Relaxed structures: AlB7N8

In AlB7N8, every Al atom was replaced by In or Sb. Each began in the structure of AlB7N8, and the atoms and the lattice relaxed within its symmetry.

AlB7N8 (Cm), unstable to distortion according to a learned potential, relaxed in PBE+D3(BJ) (VASP):
{"group": "Cm", "cell": {"a": 14.519, "b": 2.564, "c": 8.808, "beta": 115.79}, "sites": [["Al", "2a", 0.1927, 0, 0.2858], ["B", "2a", 0.0088, 0, 0.9649], ["B", "2a", 0.2338, 0.5, 0.588], ["B", "2a", 0.2744, 0.5, 0.0862], ["B", "2a", 0.2837, 0, 0.8535], ["B", "2a", 0.4903, 0.5, 0.4546], ["B", "2a", 0.4978, 0, 0.7089], ["B", "2a", 0.4982, 0, 0.2128], ["N", "2a", 0.0057, 0.5, 0.8818], ["N", "2a", 0.016, 0, 0.141], ["N", "2a", 0.2128, 0, 0.5014], ["N", "2a", 0.2329, 0.5, 0.2011], ["N", "2a", 0.2737, 0.5, 0.7687], ["N", "2a", 0.295, 0, 0.0229], ["N", "2a", 0.4896, 0, 0.3708], ["N", "2a", 0.4944, 0.5, 0.6241]]}

InB7N8 (Cm), unstable to distortion according to a learned potential, relaxed in PBE+D3(BJ) (VASP):
{"group": "Cm", "cell": {"a": 17.155, "b": 2.537, "c": 8.776, "beta": 112.63}, "sites": [["B", "2a", 0.2145, 0.5, 0.5988], ["B", "2a", 0.273, 0, 0.8644], ["B", "2a", 0.3033, 0.5, 0.1257], ["B", "2a", 0.4939, 0, 0.1891], ["B", "2a", 0.4952, 0.5, 0.4389], ["B", "2a", 0.4954, 0.5, 0.938], ["B", "2a", 0.4965, 0, 0.6887], ["In", "2a", 0.1925, 0, 0.2756], ["N", "2a", 0.1958, 0, 0.516], ["N", "2a", 0.2554, 0.5, 0.7785], ["N", "2a", 0.298, 0.5, 0.2866], ["N", "2a", 0.3028, 0, 0.0426], ["N", "2a", 0.4943, 0, 0.3546], ["N", "2a", 0.496, 0, 0.8559], ["N", "2a", 0.4963, 0.5, 0.1063], ["N", "2a", 0.4971, 0.5, 0.6068]]}

SbB7N8 (Cm), held on the lattice of AlB7N8, relaxed in PBE+D3(BJ) (VASP):
{"group": "Cm", "cell": {"a": 14.527, "b": 2.564, "c": 8.807, "beta": 115.81}, "sites": [["B", "2a", 0.0001, 0.5, 0.3233], ["B", "2a", 0.0071, 0, 0.5769], ["B", "2a", 0.0146, 0, 0.0842], ["B", "2a", 0.0186, 0.5, 0.8358], ["B", "2a", 0.2065, 0, 0.865], ["B", "2a", 0.2422, 0.5, 0.1259], ["B", "2a", 0.259, 0, 0.3745], ["N", "2a", 0.0033, 0.5, 0.66], ["N", "2a", 0.0079, 0.5, 0.1612], ["N", "2a", 0.022, 0, 0.9226], ["N", "2a", 0.1866, 0, 0.6915], ["N", "2a", 0.2213, 0.5, 0.9523], ["N", "2a", 0.2498, 0, 0.2066], ["N", "2a", 0.2622, 0.5, 0.451], ["N", "2a", 0.4967, 0.5, 0.4025], ["Sb", "2a", 0.3019, 0.5, 0.7002]]}
